TaRe2S4Se2 (P3m1)

TaRe2S4Se2 was derived from NbMo2S4Se2 (P3m1) by replacing Mo by Re, then replacing Nb by Ta.

VASP relaxed the cell in r2SCAN+D3(BJ), with PBE PAW potentials (S, Se, Ta_pv, Re), a 450 eV cutoff, Gaussian smearing of 0.1 eV. That geometry also served for RPA@r2SCAN (VASP) and LDA (GPAW). A copy was also relaxed with rev-vdW-DF2 (VASP).

Computing times, on virtual CPUs of a shared Intel Xeon server
Method | k-points | One run
r2SCAN+D3(BJ) (VASP) | 11×11×2 | not given
r2SCAN+D3(BJ) (GPAW) | 11×11×2 | 2.5 min on 8 CPUs
rev-vdW-DF2 (VASP) | 11×11×2 | not given
LDA (GPAW) | 11×11×2 | 3.5 min on 2 CPUs
r2SCAN (GPAW) | 11×11×2 | 5.9 min on 4 CPUs
RPA@r2SCAN (VASP) | n/a | not given
One run is the wall time to compute the 9-atom cell from scratch, at fixed geometry with those k-points, plus any analysis of its bands, orbitals and charges, which differs between methods. The RPA's time for a cell covers about twenty starts of its program, on the primitive cell and several k-meshes, which count as one run.

A machine-learned potential finds that this structure, once disturbed, distorts and gains at least 42 meV per atom. The formation energy's elemental references include the S8 molecule. The RPA's numerical error is about 5 meV per atom in a crystal with a clear gap and 15 in one without, or at times three times that, so it doesn't resolve smaller differences. The density of states is a broadened average over interpolated bands, and can be 20% or more from the value at the Fermi level itself.

The crystal is trigonal (P3m1). Its primitive cell in extended XYZ format, in Å:
9
Lattice="3.3352 0 0 -1.6676 2.8883 0 0 0 18.7885" pbc="T T T"
S 0 0 11.19
S 0 0 14.045
S 0 1.926 5.286
S 0 1.926 8.137
Se 0 1.926 1.683
Se 0 1.926 17.078
Ta 0 0 18.775
Re 0 0 6.713
Re 0 1.926 12.613

Method | Formation energy (eV/atom) | Volume per atom (Å³) | Density of states at E_F (states/eV per atom)
r2SCAN+D3(BJ) | −0.549 | 20.11 | 0.67
rev-vdW-DF2 | −0.504 | 20.04 | 0.79
RPA@r2SCAN | −0.525 | n/a | n/a
LDA | n/a | n/a | 0.74

It has no band gap in r2SCAN+D3(BJ), and the states at the Fermi level are mainly Re d and Ta d.